Relaxed structures: TiN

In TiN, one Ti atom in 16 was replaced by Sn, Ta or Bi. All runs used one cell of 32 atoms, in which the atoms and the lattice relaxed.

Ta substituting for Ti in TiN (Fm-3m), 1 in 16, relaxed in PBE (Quantum ESPRESSO):
{"group": "Im-3m", "cell": {"a": 8.52}, "sites": [["N", "8c", 0.25, 0.25, 0.25], ["N", "12d", 0, 0.25, 0.5], ["N", "12e", 0, 0, 0.2522], ["Ta", "2a", 0, 0, 0], ["Ti", "6b", 0, 0, 0.5], ["Ti", "24h", 0, 0.2522, 0.2522]]}
